Relaxed structures from a DFT study of K on Zr's site in ZrO2 (Pca21)

They can include metastable forms and reference structures, such as a clean host or a free molecule. Learned potentials proposed many of the starting structures, and made any amorphous part.

A periodic cell (KO64Zr31, charge -3), relaxed in HSE06:
96
Lattice="10.5722 0 0 5.2861 -10.1442 0 5.2861 0 -10.1948" pbc="T T T"
K 10.67 -8.901 -10.161
Zr 16.027 -3.888 -10.172
Zr 13.36 -1.191 -10.174
O 14.631 -9.97 -8.928
O 11.984 -5.278 -8.93
O 17.275 -5.261 -8.902
O 9.339 -4.888 -8.934
O 14.653 -4.92 -8.918
O 11.928 -0.21 -8.941
O 19.742 -10.122 -8.786
O 6.784 -0.31 -8.781
O 16.58 -7.965 -8.367
O 8.666 -7.292 -8.394
O 13.941 -7.305 -8.413
O 11.289 -2.893 -8.373
O 13.946 -2.321 -8.395
O 8.67 -2.242 -8.368
O 5.986 -2.905 -8.346
O 11.349 -7.926 -7.957
Zr 18.342 -8.998 -7.681
Zr 15.691 -6.275 -7.663
Zr 7.754 -3.893 -7.654
Zr 10.385 -1.198 -7.677
Zr 13.025 -8.984 -7.617
Zr 10.386 -6.267 -7.616
Zr 13.042 -3.924 -7.649
Zr 5.117 -1.172 -7.649
O 14.44 -9.994 -6.374
O 6.481 -5.256 -6.368
O 9.123 -4.894 -6.363
O 14.423 -4.908 -6.382
O 11.796 -0.194 -6.41
O 9.152 -9.942 -6.318
O 11.779 -5.261 -6.346
O 6.487 -0.202 -6.302
O 7.234 -7.947 -5.851
O 15.152 -7.275 -5.856
O 9.872 -7.232 -5.758
O 7.221 -2.873 -5.83
O 12.511 -2.881 -5.816
O 4.567 -2.205 -5.827
O 9.87 -2.208 -5.837
O 12.582 -8.017 -5.655
Zr 16.042 -8.966 -5.129
Zr 10.751 -8.942 -5.085
Zr 8.095 -6.273 -5.082
Zr 13.391 -6.268 -5.08
Zr 5.457 -3.883 -5.106
Zr 10.737 -3.878 -5.086
Zr 8.102 -1.186 -5.084
Zr 13.389 -1.178 -5.094
O 12.001 -0.146 -3.894
O 9.384 -9.978 -3.81
O 14.674 -9.955 -3.844
O 6.755 -5.203 -3.837
O 12.012 -5.243 -3.813
O 9.38 -4.887 -3.82
O 14.653 -4.886 -3.846
O 6.736 -0.185 -3.789
O 6.007 -7.912 -3.348
O 8.679 -7.27 -3.318
O 13.923 -7.262 -3.294
O 5.988 -2.851 -3.294
O 11.273 -2.859 -3.279
O 3.348 -2.18 -3.275
O 8.65 -2.223 -3.326
O 11.272 -7.954 -3.236
Zr 7.764 -3.869 -2.551
Zr 7.751 -8.958 -2.543
Zr 13.056 -8.961 -2.54
Zr 10.41 -6.256 -2.55
Zr 5.113 -6.245 -2.547
Zr 13.034 -3.853 -2.541
Zr 5.127 -1.163 -2.527
Zr 10.418 -1.152 -2.51
O 1.392 -0.356 -1.405
O 8.987 -0.006 -1.387
O 9.171 -9.9 -1.265
O 6.484 -5.181 -1.294
O 11.795 -5.245 -1.279
O 9.138 -4.879 -1.286
O 3.85 -4.702 -1.293
O 6.445 -0.151 -1.266
O 7.363 -7.801 -0.923
O 4.462 -6.988 -0.862
O 7.19 -2.856 -0.754
O 12.532 -7.972 -0.709
O 9.942 -7.206 -0.71
O 1.929 -2.907 -0.673
O 9.87 -2.224 -0.72
O 4.576 -2.139 -0.707
Zr 10.719 -8.948 -0.005
Zr 8.099 -6.254 -0.021
Zr 13.403 -6.23 -0.034
Zr 5.421 -3.87 -0.014
Zr 2.773 -1.143 -0.01

A periodic cell (KO64Zr31, charge -2, net moment 1 μB), relaxed in HSE06:
96
Lattice="10.5722 0 0 5.2861 -10.1442 0 5.2861 0 -10.1948" pbc="T T T"
Zr 10.723 -3.898 -10.192
Zr 15.998 -3.875 -10.167
Zr 13.36 -1.184 -10.186
Zr 18.555 -6.235 -10.138
O 14.632 -9.972 -8.943
O 11.985 -5.28 -8.933
O 17.251 -5.249 -8.88
O 9.304 -4.86 -8.912
O 14.652 -4.923 -8.906
O 11.924 -0.211 -8.946
O 19.74 -10.104 -8.806
O 6.765 -0.283 -8.816
O 16.589 -7.948 -8.386
O 8.65 -7.282 -8.38
O 13.941 -7.305 -8.399
O 5.992 -2.889 -8.358
O 11.286 -2.9 -8.383
O 13.949 -2.316 -8.41
O 8.661 -2.216 -8.363
O 11.337 -7.924 -7.954
Zr 18.339 -9.007 -7.681
Zr 5.116 -1.156 -7.671
Zr 10.386 -1.198 -7.681
Zr 13.013 -8.986 -7.63
Zr 10.385 -6.255 -7.618
Zr 15.676 -6.279 -7.636
Zr 7.762 -3.87 -7.641
Zr 13.046 -3.918 -7.646
O 14.45 -9.984 -6.387
O 6.482 -5.247 -6.369
O 9.129 -4.889 -6.355
O 14.414 -4.913 -6.37
O 11.802 -0.197 -6.415
O 9.155 -9.939 -6.328
O 11.778 -5.264 -6.34
O 6.494 -0.202 -6.32
O 7.225 -7.95 -5.847
O 15.159 -7.263 -5.819
O 9.876 -7.23 -5.756
O 7.224 -2.87 -5.826
O 12.507 -2.881 -5.822
O 4.564 -2.199 -5.847
O 9.873 -2.206 -5.84
O 12.588 -8.022 -5.64
Zr 16.043 -8.98 -5.137
Zr 10.749 -8.95 -5.093
Zr 8.109 -6.281 -5.096
Zr 13.383 -6.275 -5.065
Zr 5.457 -3.859 -5.13
Zr 10.737 -3.879 -5.086
Zr 8.108 -1.18 -5.095
Zr 13.39 -1.181 -5.101
O 14.664 -9.947 -3.857
O 11.997 -0.151 -3.895
O 9.383 -9.988 -3.813
O 6.741 -5.226 -3.846
O 12.015 -5.247 -3.797
O 9.373 -4.888 -3.816
O 14.666 -4.873 -3.844
O 6.728 -0.197 -3.804
O 6.001 -7.93 -3.318
O 8.672 -7.276 -3.316
O 5.998 -2.864 -3.307
O 11.292 -2.874 -3.267
O 3.348 -2.203 -3.289
O 8.662 -2.217 -3.33
O 11.28 -7.956 -3.234
O 13.963 -7.247 -3.236
Zr 5.188 -6.208 -2.659
Zr 13.054 -8.971 -2.572
Zr 10.402 -6.263 -2.55
Zr 7.774 -3.863 -2.551
Zr 7.763 -8.974 -2.538
Zr 13.021 -3.857 -2.53
Zr 5.126 -1.185 -2.536
Zr 10.416 -1.146 -2.519
O 14.278 -10.141 -1.403
O 1.384 -0.36 -1.4
O 9.173 -9.935 -1.267
O 11.766 -5.251 -1.254
O 6.497 -5.173 -1.327
O 3.853 -4.891 -1.263
O 9.135 -4.884 -1.278
O 6.446 -0.153 -1.277
O 7.372 -7.814 -0.912
O 7.194 -2.857 -0.753
O 12.597 -7.981 -0.7
O 9.953 -7.224 -0.711
O 4.569 -6.769 -0.725
O 1.949 -2.942 -0.679
O 4.552 -2.217 -0.748
O 9.874 -2.216 -0.731
Zr 10.718 -8.965 -0.007
K 5.336 -8.838 -0.003
Zr 8.104 -6.263 -0.017
Zr 2.763 -1.149 -0.011

A periodic cell (KO64Zr31, charge +3), relaxed in DD-RSH-CAM:
96
Lattice="10.5722 0 0 5.2861 -10.1442 0 5.2861 0 -10.1948" pbc="T T T"
Zr 16.095 -9.165 -10.16
Zr 15.979 -3.901 -10.175
Zr 10.689 -3.89 -10.087
Zr 13.292 -6.119 -9.874
Zr 18.225 -6.533 -9.813
O 17.55 -10.133 -8.941
O 14.698 -10.023 -8.895
O 5.391 -0.117 -8.905
O 17.234 -5.185 -8.757
O 9.345 -4.97 -8.819
O 12.033 -4.977 -8.779
O 14.638 -4.87 -8.844
O 6.816 -0.156 -8.84
O 16.79 -7.695 -8.611
O 8.856 -7.551 -8.532
O 11.696 -7.511 -8.519
O 6.074 -2.883 -8.494
O 11.383 -2.631 -8.507
O 8.688 -2.273 -8.495
O 14.171 -7.306 -8.359
O 14.037 -2.119 -8.397
Zr 13.041 -8.814 -7.595
Zr 10.464 -6.246 -7.604
Zr 7.798 -3.834 -7.608
Zr 10.339 -1.207 -7.572
Zr 18.316 -8.881 -7.452
Zr 15.691 -6.199 -7.526
Zr 13.077 -3.698 -7.53
Zr 5.343 -1.44 -7.354
O 9.083 -10.062 -6.461
O 11.669 -0.083 -6.388
O 14.365 -9.927 -6.297
O 6.481 -5.173 -6.253
O 11.707 -5.181 -6.278
O 9.079 -4.88 -6.27
O 14.356 -4.912 -6.327
O 6.469 -0.043 -6.296
O 6.948 -2.62 -6.055
O 9.737 -7.359 -5.989
O 12.418 -7.84 -5.881
O 12.311 -2.752 -5.882
O 9.68 -2.274 -5.944
O 17.654 -7.859 -5.84
O 15.117 -7.257 -5.803
O 4.366 -2.358 -5.805
Zr 10.694 -8.902 -5.068
Zr 8.105 -6.257 -5.052
Zr 8.061 -1.165 -5.059
Zr 13.305 -1.176 -5.118
Zr 15.918 -8.957 -5.018
Zr 13.336 -6.257 -5.031
Zr 5.413 -3.906 -5.026
Zr 10.649 -3.862 -5.046
O 9.363 -10.044 -3.872
O 11.999 -0.133 -3.905
O 14.661 -10.059 -3.768
O 9.387 -4.97 -3.757
O 14.639 -4.939 -3.798
O 6.699 -0.194 -3.78
O 6.758 -5.266 -3.74
O 11.995 -5.238 -3.735
O 11.331 -7.909 -3.369
O 8.753 -7.401 -3.444
O 14.039 -7.435 -3.377
O 8.643 -2.342 -3.42
O 6.028 -2.913 -3.33
O 11.275 -2.842 -3.299
O 3.318 -2.244 -3.336
O 6.073 -7.968 -3.117
Zr 5.203 -6.24 -2.677
Zr 7.879 -9.108 -2.643
Zr 13.031 -9.029 -2.564
Zr 5.11 -1.28 -2.569
Zr 10.404 -6.28 -2.549
Zr 7.82 -3.907 -2.49
Zr 12.965 -3.829 -2.531
Zr 10.419 -1.171 -2.421
O 1.39 -0.274 -1.375
O 9.218 -10.083 -1.304
O 8.959 -0.003 -1.276
O 9.059 -5.034 -1.199
O 3.882 -4.869 -1.186
O 6.432 -0.355 -1.218
O 6.386 -5.45 -1.095
O 11.661 -5.339 -1.149
O 3.908 -6.282 -1.012
O 12.315 -7.999 -0.879
O 8.17 -7.821 -0.866
O 4.456 -2.369 -0.865
O 9.731 -2.36 -0.856
O 9.575 -7.539 -0.819
O 7.138 -2.968 -0.782
O 12.41 -2.908 -0.788
K 5.314 -8.456 -0.302
Zr 2.802 -1.24 -0.088
Zr 8.029 -1.346 -0.022

A periodic cell (KO64Zr31, charge +2, net moment 1 μB), relaxed in DD-RSH-CAM:
96
Lattice="10.5722 0 0 5.2861 -10.1442 0 5.2861 0 -10.1948" pbc="T T T"
Zr 16.017 -3.844 -10.174
Zr 13.342 -1.211 -10.184
Zr 10.811 -3.906 -10.145
Zr 13.498 -6.155 -10.014
Zr 18.244 -6.458 -9.844
O 12.32 -7.925 -9.566
O 14.649 -9.917 -8.964
O 11.932 -0.135 -8.956
O 19.777 -10.097 -8.858
O 14.656 -4.893 -8.888
O 9.299 -4.849 -8.868
O 6.746 -0.316 -8.904
O 12 -5.214 -8.839
O 17.22 -5.124 -8.782
O 16.809 -7.695 -8.654
O 11.512 -7.811 -8.397
O 8.797 -7.365 -8.41
O 6.005 -2.812 -8.397
O 11.283 -2.833 -8.418
O 13.908 -2.297 -8.398
O 8.606 -2.107 -8.424
O 14.128 -7.205 -8.16
Zr 18.372 -9.044 -7.66
Zr 13.154 -8.917 -7.673
Zr 5.03 -1.193 -7.665
Zr 10.394 -1.165 -7.686
Zr 10.356 -6.111 -7.602
Zr 13.037 -3.874 -7.557
Zr 7.777 -3.763 -7.605
Zr 15.748 -6.204 -7.519
O 6.503 -0.135 -6.483
O 14.473 -9.942 -6.388
O 11.784 -0.162 -6.428
O 9.132 -9.983 -6.347
O 6.524 -5.186 -6.29
O 11.733 -5.219 -6.303
O 9.117 -4.9 -6.335
O 14.418 -4.909 -6.342
O 7.198 -7.923 -5.901
O 9.867 -7.304 -5.91
O 4.536 -2.232 -5.87
O 9.84 -2.24 -5.933
O 12.536 -7.948 -5.836
O 12.46 -2.871 -5.818
O 7.187 -2.811 -5.847
O 15.234 -7.236 -5.721
Zr 10.772 -8.968 -5.154
Zr 16.035 -8.985 -5.097
Zr 8.13 -6.311 -5.088
Zr 13.388 -6.291 -5.058
Zr 5.465 -3.85 -5.082
Zr 8.15 -1.193 -5.119
Zr 13.389 -1.234 -5.119
Zr 10.698 -3.864 -5.044
O 9.398 -10.04 -3.858
O 14.711 -10.027 -3.861
O 6.74 -0.213 -3.892
O 12.045 -0.182 -3.919
O 6.774 -5.26 -3.808
O 12.03 -5.269 -3.766
O 9.407 -4.99 -3.794
O 14.672 -4.91 -3.83
O 8.713 -2.316 -3.395
O 11.292 -7.957 -3.34
O 8.668 -7.367 -3.332
O 14.028 -7.358 -3.328
O 6.042 -2.916 -3.29
O 11.308 -2.881 -3.27
O 3.366 -2.251 -3.317
O 6.084 -7.996 -3.151
Zr 7.862 -9.142 -2.691
Zr 5.241 -6.231 -2.733
Zr 13.031 -9.01 -2.642
Zr 12.989 -3.88 -2.558
Zr 5.157 -1.26 -2.577
Zr 10.4 -6.309 -2.517
Zr 7.828 -3.915 -2.53
Zr 10.412 -1.173 -2.468
O 8.916 -0.067 -1.452
O 1.381 -0.232 -1.365
O 9.175 -9.995 -1.323
O 4.024 -4.867 -1.25
O 6.416 -0.233 -1.304
O 6.574 -5.431 -1.221
O 11.759 -5.312 -1.181
O 9.189 -4.89 -1.244
O 4.076 -6.261 -0.936
O 12.493 -8.024 -0.839
O 9.648 -7.375 -0.759
O 7.207 -2.936 -0.765
O 12.492 -2.923 -0.77
O 4.547 -2.295 -0.802
O 9.852 -2.215 -0.736
K 4.964 -8.578 -0.274
Zr 10.729 -9.021 -0.071
Zr 2.838 -1.225 -0.125

A periodic cell (KO64Zr31, charge +1), relaxed in DD-RSH-CAM:
96
Lattice="10.5722 0 0 5.2861 -10.1442 0 5.2861 0 -10.1948" pbc="T T T"
Zr 16.025 -3.84 -10.172
Zr 13.338 -1.216 -10.172
Zr 10.795 -3.887 -10.149
Zr 13.507 -6.146 -10.004
Zr 18.257 -6.473 -9.838
O 12.31 -7.852 -9.608
O 14.643 -9.94 -8.955
O 11.918 -0.143 -8.961
O 19.753 -10.084 -8.868
O 9.316 -4.862 -8.867
O 14.67 -4.9 -8.88
O 6.746 -0.267 -8.866
O 12.023 -5.187 -8.84
O 17.224 -5.145 -8.785
O 16.815 -7.714 -8.65
O 11.522 -7.759 -8.422
O 8.805 -7.365 -8.398
O 6.026 -2.829 -8.409
O 11.322 -2.822 -8.424
O 13.954 -2.296 -8.423
O 8.672 -2.183 -8.411
O 14.139 -7.244 -8.181
Zr 18.374 -9.052 -7.668
Zr 13.089 -8.996 -7.717
Zr 10.392 -1.184 -7.684
Zr 5.146 -1.125 -7.729
Zr 10.373 -6.106 -7.599
Zr 7.778 -3.783 -7.607
Zr 13.068 -3.846 -7.566
Zr 15.737 -6.232 -7.52
O 9.162 -9.962 -6.357
O 14.457 -9.957 -6.397
O 11.795 -0.162 -6.448
O 6.496 -0.123 -6.401
O 6.521 -5.198 -6.289
O 11.74 -5.209 -6.304
O 9.128 -4.892 -6.333
O 14.417 -4.917 -6.342
O 7.198 -7.928 -5.898
O 9.869 -7.286 -5.901
O 7.2 -2.812 -5.852
O 4.573 -2.227 -5.9
O 9.859 -2.23 -5.904
O 12.515 -7.94 -5.843
O 12.474 -2.863 -5.824
O 15.227 -7.245 -5.713
Zr 13.433 -1.231 -5.155
Zr 10.766 -8.954 -5.128
Zr 16.033 -9 -5.116
Zr 8.128 -6.31 -5.092
Zr 13.38 -6.303 -5.065
Zr 5.46 -3.846 -5.097
Zr 8.135 -1.187 -5.107
Zr 10.71 -3.863 -5.04
O 12.053 -0.185 -3.965
O 14.71 -10.021 -3.864
O 6.744 -0.208 -3.866
O 9.399 -10.049 -3.841
O 6.774 -5.264 -3.808
O 12.038 -5.262 -3.763
O 9.407 -4.986 -3.796
O 14.677 -4.91 -3.831
O 8.699 -2.318 -3.393
O 11.289 -7.947 -3.32
O 8.665 -7.367 -3.332
O 14.016 -7.356 -3.323
O 6.033 -2.912 -3.293
O 11.306 -2.887 -3.26
O 3.361 -2.265 -3.345
O 6.075 -7.999 -3.164
Zr 7.842 -9.156 -2.708
Zr 5.234 -6.232 -2.735
Zr 13.022 -9.01 -2.631
Zr 10.396 -6.298 -2.515
Zr 7.815 -3.917 -2.532
Zr 12.991 -3.867 -2.542
Zr 5.122 -1.284 -2.536
Zr 10.396 -1.18 -2.481
O 8.895 -0.077 -1.453
O 1.34 -0.232 -1.432
O 9.116 -9.985 -1.288
O 6.383 -0.223 -1.298
O 6.564 -5.405 -1.232
O 11.76 -5.31 -1.179
O 4.013 -4.905 -1.241
O 9.185 -4.881 -1.244
O 4.097 -6.297 -0.92
O 12.49 -8.031 -0.829
O 9.666 -7.36 -0.761
O 1.914 -2.905 -0.757
O 7.201 -2.924 -0.775
O 4.522 -2.305 -0.799
O 9.853 -2.214 -0.74
K 5.008 -8.638 -0.257
Zr 10.708 -9.025 -0.066
Zr 2.708 -1.144 -0.017

A periodic cell (KO64Zr31, net moment 1 μB), relaxed in DD-RSH-CAM:
96
Lattice="10.5722 0 0 5.2861 -10.1442 0 5.2861 0 -10.1948" pbc="T T T"
K 10.528 -8.644 -10.193
Zr 10.762 -3.895 -10.151
Zr 15.977 -3.87 -10.155
Zr 8.03 -1.155 -10.193
Zr 13.386 -1.191 -10.175
Zr 18.29 -6.464 -9.846
O 14.704 -9.998 -8.916
O 11.968 -5.33 -8.891
O 9.265 -4.883 -8.867
O 14.637 -4.937 -8.881
O 11.96 -0.173 -8.929
O 19.788 -10.111 -8.806
O 17.191 -5.162 -8.81
O 6.797 -0.186 -8.838
O 16.815 -7.732 -8.618
O 13.999 -7.379 -8.465
O 8.823 -7.385 -8.401
O 11.308 -2.904 -8.39
O 6.026 -2.813 -8.405
O 13.959 -2.329 -8.429
O 8.677 -2.205 -8.379
O 11.35 -7.971 -7.747
Zr 10.42 -1.229 -7.652
Zr 5.148 -1.148 -7.663
Zr 13.147 -9.065 -7.63
Zr 18.378 -9.061 -7.646
Zr 15.656 -6.255 -7.6
Zr 13.058 -3.901 -7.62
Zr 7.758 -3.82 -7.62
Zr 10.34 -6.119 -7.533
O 14.462 -10.025 -6.362
O 14.378 -4.949 -6.351
O 11.804 -0.176 -6.411
O 9.159 -9.954 -6.307
O 6.442 -5.226 -6.336
O 11.743 -5.208 -6.297
O 9.099 -4.902 -6.329
O 6.519 -0.206 -6.322
O 12.516 -7.938 -5.857
O 17.771 -7.92 -5.929
O 15.124 -7.334 -5.897
O 4.57 -2.221 -5.88
O 9.87 -2.24 -5.862
O 9.841 -7.233 -5.765
O 7.221 -2.857 -5.84
O 12.505 -2.85 -5.837
Zr 10.745 -8.961 -5.111
Zr 16.064 -8.988 -5.115
Zr 8.109 -6.318 -5.059
Zr 5.47 -3.84 -5.104
Zr 8.117 -1.21 -5.067
Zr 13.41 -1.204 -5.072
Zr 13.39 -6.268 -5.04
Zr 10.738 -3.852 -5.027
O 12.048 -0.132 -3.884
O 9.43 -10.022 -3.795
O 14.707 -9.985 -3.846
O 6.79 -5.214 -3.816
O 12.07 -5.226 -3.76
O 9.418 -4.918 -3.789
O 14.72 -4.92 -3.837
O 6.766 -0.176 -3.826
O 6.069 -7.904 -3.385
O 11.356 -7.914 -3.346
O 8.71 -7.322 -3.332
O 14.038 -7.328 -3.346
O 6.044 -2.855 -3.323
O 11.332 -2.858 -3.255
O 3.375 -2.257 -3.318
O 8.699 -2.255 -3.341
Zr 5.27 -6.214 -2.719
Zr 13.073 -8.993 -2.603
Zr 7.79 -8.986 -2.511
Zr 10.437 -6.284 -2.543
Zr 7.804 -3.865 -2.515
Zr 12.984 -3.833 -2.487
Zr 5.134 -1.23 -2.53
Zr 10.426 -1.133 -2.477
O 14.288 -10.13 -1.387
O 1.359 -0.321 -1.37
O 6.482 -5.2 -1.295
O 9.132 -4.912 -1.253
O 6.437 -0.205 -1.28
O 9.161 -9.985 -1.241
O 11.753 -5.261 -1.202
O 3.955 -4.985 -1.208
O 7.306 -7.779 -0.944
O 4.172 -6.366 -0.882
O 12.567 -8.034 -0.797
O 9.931 -7.295 -0.779
O 4.504 -2.323 -0.803
O 9.845 -2.238 -0.76
O 1.918 -2.926 -0.703
O 7.189 -2.865 -0.74
Zr 10.731 -9.011 -0.042
Zr 8.129 -6.285 -0.014

A periodic cell (KO64Zr31, charge -1), relaxed in DD-RSH-CAM:
96
Lattice="10.5722 0 0 5.2861 -10.1442 0 5.2861 0 -10.1948" pbc="T T T"
Zr 13.409 -6.289 -10.18
Zr 13.369 -1.189 -10.173
Zr 8.02 -1.145 -10.184
Zr 10.751 -3.884 -10.122
Zr 15.985 -3.86 -10.141
Zr 18.341 -6.44 -9.875
O 14.669 -9.983 -8.93
O 12.033 -5.243 -8.913
O 9.317 -4.89 -8.859
O 14.676 -4.933 -8.877
O 11.944 -0.168 -8.93
O 19.774 -10.107 -8.806
O 17.236 -5.162 -8.812
O 6.778 -0.227 -8.825
O 16.787 -7.747 -8.606
O 8.76 -7.366 -8.376
O 14.043 -7.351 -8.443
O 11.32 -2.863 -8.39
O 6.031 -2.826 -8.397
O 13.972 -2.33 -8.441
O 8.685 -2.222 -8.4
O 11.437 -7.827 -8.051
Zr 10.386 -1.196 -7.66
Zr 5.142 -1.149 -7.669
Zr 18.368 -9.054 -7.648
Zr 13.021 -8.967 -7.626
Zr 15.684 -6.257 -7.604
Zr 10.426 -6.232 -7.582
Zr 13.074 -3.895 -7.613
Zr 7.793 -3.838 -7.607
O 14.439 -10.007 -6.375
O 11.788 -0.175 -6.414
O 9.138 -9.965 -6.305
O 6.468 -5.218 -6.337
O 11.766 -5.235 -6.313
O 9.116 -4.904 -6.314
O 14.398 -4.941 -6.342
O 6.475 -0.165 -6.327
O 7.204 -7.921 -5.922
O 15.155 -7.307 -5.869
O 4.562 -2.23 -5.883
O 9.862 -2.242 -5.87
O 9.878 -7.266 -5.795
O 12.497 -2.861 -5.83
O 7.213 -2.835 -5.849
O 12.576 -8.001 -5.67
Zr 10.749 -8.957 -5.064
Zr 16.048 -8.991 -5.127
Zr 8.128 -6.31 -5.083
Zr 10.728 -3.882 -5.065
Zr 5.466 -3.848 -5.109
Zr 8.116 -1.188 -5.082
Zr 13.403 -1.207 -5.075
Zr 13.398 -6.3 -5.03
O 12.038 -0.142 -3.891
O 9.418 -10.034 -3.787
O 14.7 -9.98 -3.848
O 6.794 -5.229 -3.825
O 12.054 -5.249 -3.765
O 9.415 -4.92 -3.786
O 14.72 -4.904 -3.806
O 6.758 -0.198 -3.812
O 6.057 -7.921 -3.384
O 8.715 -7.337 -3.364
O 8.696 -2.253 -3.353
O 11.322 -7.942 -3.266
O 14.04 -7.305 -3.279
O 6.037 -2.859 -3.329
O 11.327 -2.872 -3.266
O 3.367 -2.261 -3.317
Zr 5.277 -6.223 -2.708
Zr 13.064 -8.988 -2.599
Zr 7.781 -8.986 -2.523
Zr 10.418 -6.278 -2.528
Zr 7.792 -3.862 -2.516
Zr 12.969 -3.842 -2.506
Zr 5.133 -1.235 -2.521
Zr 10.415 -1.147 -2.489
O 1.35 -0.325 -1.378
O 8.981 -0.009 -1.4
O 6.448 -5.154 -1.309
O 6.42 -0.189 -1.272
O 9.146 -9.982 -1.244
O 11.725 -5.253 -1.205
O 3.903 -5.086 -1.154
O 9.102 -4.921 -1.247
O 7.301 -7.747 -0.98
O 12.582 -8.026 -0.781
O 9.919 -7.29 -0.766
O 4.281 -6.433 -0.819
O 7.189 -2.84 -0.759
O 4.505 -2.323 -0.805
O 9.851 -2.241 -0.764
O 1.934 -2.935 -0.711
Zr 10.716 -8.999 -0.028
K 5.245 -8.682 -0.029

A periodic cell (KO64Zr31, charge -3), relaxed in DD-RSH-CAM:
96
Lattice="10.5722 0 0 5.2861 -10.1442 0 5.2861 0 -10.1948" pbc="T T T"
Zr 16 -8.942 -10.189
Zr 16.024 -3.881 -10.155
Zr 13.358 -1.199 -10.156
K 10.665 -8.898 -10.145
O 14.652 -9.99 -8.918
O 12.011 -5.252 -8.922
O 17.299 -5.239 -8.892
O 9.364 -4.908 -8.925
O 14.681 -4.945 -8.913
O 11.945 -0.193 -8.937
O 19.758 -10.138 -8.77
O 6.803 -0.295 -8.769
O 16.596 -7.945 -8.389
O 8.679 -7.312 -8.414
O 13.963 -7.331 -8.439
O 5.998 -2.884 -8.366
O 11.302 -2.87 -8.397
O 8.682 -2.263 -8.396
O 13.962 -2.349 -8.425
O 11.378 -7.894 -7.988
Zr 18.347 -8.997 -7.671
Zr 10.387 -1.204 -7.665
Zr 13.024 -8.974 -7.606
Zr 10.387 -6.273 -7.605
Zr 15.696 -6.282 -7.647
Zr 7.757 -3.885 -7.642
Zr 13.045 -3.92 -7.634
Zr 5.123 -1.176 -7.634
O 14.414 -10.013 -6.365
O 6.453 -5.234 -6.361
O 9.095 -4.912 -6.355
O 14.396 -4.929 -6.374
O 11.77 -0.172 -6.408
O 9.129 -9.958 -6.3
O 11.747 -5.24 -6.338
O 6.461 -0.181 -6.292
O 7.217 -7.925 -5.874
O 15.137 -7.299 -5.879
O 7.205 -2.849 -5.854
O 4.556 -2.225 -5.851
O 9.853 -2.231 -5.859
O 9.859 -7.252 -5.783
O 12.496 -2.858 -5.839
O 12.566 -7.997 -5.677
Zr 16.039 -8.963 -5.112
Zr 10.747 -8.935 -5.07
Zr 8.095 -6.283 -5.07
Zr 13.388 -6.273 -5.066
Zr 5.456 -3.877 -5.092
Zr 10.735 -3.87 -5.069
Zr 8.098 -1.19 -5.071
Zr 13.386 -1.184 -5.079
O 12.032 -0.121 -3.893
O 9.412 -9.996 -3.794
O 14.702 -9.98 -3.835
O 6.784 -5.184 -3.834
O 12.04 -5.222 -3.8
O 9.41 -4.908 -3.812
O 14.685 -4.909 -3.835
O 6.763 -0.165 -3.779
O 6.026 -7.893 -3.372
O 11.29 -7.933 -3.256
O 8.696 -7.297 -3.341
O 13.945 -7.286 -3.325
O 6.003 -2.831 -3.316
O 11.286 -2.833 -3.298
O 3.36 -2.2 -3.295
O 8.663 -2.245 -3.346
Zr 7.756 -8.954 -2.53
Zr 13.062 -8.95 -2.521
Zr 5.122 -6.258 -2.534
Zr 10.415 -6.262 -2.536
Zr 7.767 -3.864 -2.536
Zr 13.038 -3.844 -2.521
Zr 5.133 -1.172 -2.513
Zr 10.416 -1.157 -2.489
O 1.376 -0.344 -1.398
O 8.966 -0.024 -1.375
O 9.151 -9.909 -1.251
O 6.454 -5.159 -1.292
O 11.771 -5.229 -1.266
O 9.111 -4.899 -1.276
O 3.827 -4.717 -1.277
O 6.423 -0.132 -1.262
O 7.335 -7.774 -0.951
O 4.434 -7.024 -0.889
O 7.174 -2.83 -0.776
O 12.513 -7.953 -0.728
O 9.921 -7.228 -0.734
O 1.913 -2.887 -0.693
O 4.56 -2.155 -0.729
O 9.854 -2.244 -0.741
Zr 8.094 -6.263 -0.005
Zr 13.402 -6.239 -0.02
Zr 5.414 -3.866 -0.003
Zr 2.768 -1.144 -0.001
